Relaxed structures: MgTa2O6

In MgTa2O6, every Mg atom was replaced by Ca, Ni or Zn. Each began in the structure of MgTa2O6, and the atoms and the lattice relaxed within its symmetry.

NiTa2O6 (P42/mnm), spin-polarized, relaxed in PBE (VASP):
{"group": "P4_2/mnm", "cell": {"a": 4.784, "c": 9.119}, "sites": [["Ni", "2a", 0, 0, 0], ["O", "4f", 0.1904, 0.8096, 0.5], ["O", "8j", 0.2031, 0.7969, 0.1739], ["Ta", "4e", 0, 0, 0.3307]]}
